Relaxed structures: In2AlAs3

Films of In2AlAs3 with (110) faces were cut to different thicknesses. Each has the bulk's composition, and bare surfaces. Indices refer to the conventional cell of the ordered crystal (Cmc21). On the hexagonal axes of the simpler crystal in which Al and In aren't told apart, (110) is of the type {21-30}. The in-plane lattice was held at the bulk's, and all atoms relaxed.

The (110) surface of In2AlAs3 (Cmc21), 4.1 Å film, relaxed in HSE06:
12
Lattice="6.9082 0 0 0 11.1284 0 0 0 16.2081" pbc="T T F"
As 1.107 8.718 6.429
As 4.382 6.549 6.671
As 0.984 1.756 7.387
Al 3.32 8.598 7.384
In 6.773 6.804 7.665
In 6.739 10.588 7.682
In 3.285 1.337 8.526
In 3.319 5.121 8.543
Al 6.774 3.327 8.824
As 4.438 10.169 8.822
As 0.927 5.376 9.537
As 4.561 3.207 9.779

The (110) surface of In2AlAs3 (Cmc21), 4.1 Å film, relaxed in PBEsol:
12
Lattice="6.8889 0 0 0 11.0847 0 0 0 16.2081" pbc="T T F"
As 1.106 8.677 6.449
As 4.377 6.536 6.654
As 0.981 1.741 7.332
Al 3.316 8.569 7.423
In 6.75 6.773 7.693
In 6.71 10.542 7.703
In 3.266 1.337 8.505
In 3.305 5.106 8.515
Al 6.76 3.309 8.785
As 4.426 10.137 8.876
As 0.933 5.342 9.554
As 4.55 3.201 9.759

The (110) surface of In2AlAs3 (Cmc21), 4.1 Å film, relaxed in r2SCAN:
12
Lattice="6.9121 0 0 0 11.1234 0 0 0 16.2081" pbc="T T F"
As 1.11 8.713 6.436
As 4.385 6.545 6.669
As 0.981 1.759 7.397
Al 3.323 8.591 7.378
In 6.773 6.8 7.668
In 6.745 10.583 7.689
In 3.289 1.337 8.519
In 3.317 5.12 8.54
Al 6.779 3.329 8.83
As 4.437 10.161 8.811
As 0.929 5.374 9.539
As 4.566 3.207 9.772

The (110) surface of In2AlAs3 (Cmc21), 8.2 Å film, relaxed in HSE06:
24
Lattice="6.9082 0 0 0 11.1284 0 0 0 20.3267" pbc="T T F"
As 1.031 8.889 6.251
As 4.258 6.374 6.665
Al 3.226 8.489 7.16
In 6.717 6.879 7.322
As 0.769 1.776 7.622
In 0.178 10.407 8.247
In 3.186 1.421 8.384
As 4.374 10.209 8.477
In 3.539 5.626 9.095
As 0.882 5.469 9.251
Al 0.109 3.131 9.553
As 4.525 3.22 9.69
As 1.07 9.501 10.637
Al 3.563 9.591 10.774
As 4.336 7.252 11.076
In 0.085 7.096 11.231
As 0.92 2.513 11.849
In 6.64 0.173 11.942
In 3.632 2.315 12.08
As 4.223 10.946 12.705
In 3.263 5.843 13.005
Al 6.68 4.232 13.167
As 0.804 6.348 13.662
As 4.485 3.832 14.075

The (110) surface of In2AlAs3 (Cmc21), 8.2 Å film, relaxed in PBEsol:
24
Lattice="6.8889 0 0 0 11.0847 0 0 0 20.3267" pbc="T T F"
As 1.022 8.868 6.263
As 4.244 6.345 6.668
Al 3.205 8.45 7.202
In 6.689 6.874 7.355
As 0.761 1.764 7.602
In 0.188 10.364 8.278
In 3.165 1.414 8.404
As 4.375 10.174 8.491
In 3.531 5.62 9.101
As 0.883 5.44 9.251
Al 0.119 3.102 9.548
As 4.52 3.219 9.68
As 1.075 9.453 10.647
Al 3.564 9.57 10.778
As 4.328 7.231 11.075
In 0.086 7.052 11.226
As 0.931 2.497 11.835
In 6.609 0.173 11.922
In 3.632 2.308 12.049
As 4.205 10.908 12.725
In 3.244 5.797 12.971
Al 6.649 4.222 13.125
As 0.8 6.327 13.658
As 4.467 3.803 14.064

The (110) surface of In2AlAs3 (Cmc21), 8.2 Å film, relaxed in r2SCAN:
24
Lattice="6.9121 0 0 0 11.1234 0 0 0 20.3267" pbc="T T F"
As 1.034 8.885 6.258
As 4.261 6.372 6.665
Al 3.231 8.486 7.151
In 6.721 6.873 7.323
As 0.766 1.777 7.63
In 0.173 10.402 8.252
In 3.188 1.421 8.378
As 4.374 10.201 8.471
In 3.541 5.624 9.096
As 0.884 5.462 9.251
Al 0.107 3.131 9.559
As 4.531 3.219 9.684
As 1.075 9.497 10.642
Al 3.564 9.585 10.768
As 4.34 7.253 11.076
In 0.085 7.092 11.231
In 6.644 0.171 11.948
As 0.918 2.514 11.856
In 3.629 2.314 12.074
As 4.222 10.939 12.697
In 3.265 5.843 13.004
Al 6.687 4.23 13.176
As 0.805 6.344 13.662
As 4.491 3.831 14.069

The (110) surface of In2AlAs3 (Cmc21), 12.4 Å film, relaxed in HSE06:
36
Lattice="6.9082 0 0 0 11.1284 0 0 0 24.4453" pbc="T T F"
As 1.001 8.886 6.249
As 4.224 6.367 6.657
Al 3.195 8.484 7.151
In 6.689 6.86 7.295
As 0.726 1.806 7.657
In 0.147 10.43 8.232
In 3.146 1.415 8.371
As 4.352 10.219 8.454
In 3.498 5.604 9.084
As 0.853 5.426 9.216
Al 0.078 3.101 9.637
As 4.497 3.211 9.674
As 1.043 9.539 10.584
Al 3.517 9.527 10.708
As 4.332 7.238 11.016
In 0.07 7.134 11.091
As 0.852 2.491 11.933
In 3.516 2.397 12.016
In 0.062 11.121 12.429
As 4.306 11.028 12.513
As 0.878 6.281 13.43
In 3.525 6.384 13.354
Al 0.063 3.991 13.738
As 4.497 3.98 13.861
As 1.043 10.308 14.772
Al 3.532 10.417 14.808
As 4.307 8.092 15.229
In 0.044 7.914 15.361
As 0.898 3.299 15.991
In 6.6 0.975 16.074
In 3.602 3.088 16.214
As 4.181 0.584 16.788
In 3.235 6.658 17.15
Al 6.649 5.034 17.295
As 0.77 7.152 17.788
As 4.455 4.633 18.196

The (110) surface of In2AlAs3 (Cmc21), 12.4 Å film, relaxed in PBEsol:
36
Lattice="6.8889 0 0 0 11.0847 0 0 0 24.4453" pbc="T T F"
As 0.991 8.854 6.263
As 4.21 6.332 6.666
Al 3.174 8.44 7.199
In 6.659 6.849 7.337
As 0.716 1.8 7.646
In 0.153 10.388 8.252
In 3.122 1.404 8.401
As 4.351 10.181 8.472
In 3.487 5.59 9.092
As 0.852 5.395 9.228
Al 0.083 3.071 9.642
As 4.488 3.204 9.675
As 1.043 9.501 10.591
Al 3.513 9.495 10.716
As 4.325 7.208 11.018
In 0.075 7.103 11.092
As 0.855 2.475 11.93
In 3.51 2.39 12.008
In 0.065 11.075 12.438
As 4.3 10.99 12.516
As 0.881 6.257 13.427
In 3.519 6.362 13.353
Al 0.069 3.97 13.729
As 4.488 3.964 13.854
As 1.044 10.261 14.77
Al 3.527 10.394 14.803
As 4.297 8.071 15.218
In 0.042 7.875 15.353
In 6.567 0.977 16.044
As 0.906 3.284 15.973
In 3.597 3.077 16.194
As 4.16 0.58 16.799
In 3.215 6.616 17.108
Al 6.618 5.025 17.247
As 0.765 7.133 17.779
As 4.436 4.611 18.182

The (110) surface of In2AlAs3 (Cmc21), 12.4 Å film, relaxed in r2SCAN:
36
Lattice="6.9121 0 0 0 11.1234 0 0 0 24.4453" pbc="T T F"
As 1.005 8.88 6.256
As 4.227 6.365 6.659
Al 3.2 8.481 7.144
In 6.693 6.855 7.298
As 0.724 1.808 7.665
In 0.144 10.425 8.237
In 3.147 1.416 8.368
As 4.352 10.212 8.45
In 3.5 5.603 9.086
As 0.855 5.42 9.219
Al 0.076 3.102 9.642
As 4.503 3.209 9.671
As 1.047 9.536 10.59
Al 3.518 9.524 10.706
As 4.335 7.239 11.016
In 0.07 7.132 11.092
As 0.85 2.492 11.935
In 3.515 2.395 12.013
In 0.059 11.117 12.432
As 4.306 11.02 12.51
As 0.879 6.273 13.429
In 3.526 6.38 13.353
Al 0.062 3.988 13.74
As 4.503 3.977 13.856
As 1.047 10.303 14.774
Al 3.532 10.41 14.803
As 4.311 8.092 15.226
In 0.044 7.91 15.359
As 0.896 3.3 15.995
In 6.603 0.973 16.077
In 3.6 3.087 16.209
As 4.18 0.581 16.78
In 3.237 6.657 17.147
Al 6.656 5.031 17.301
As 0.771 7.147 17.787
As 4.461 4.632 18.189
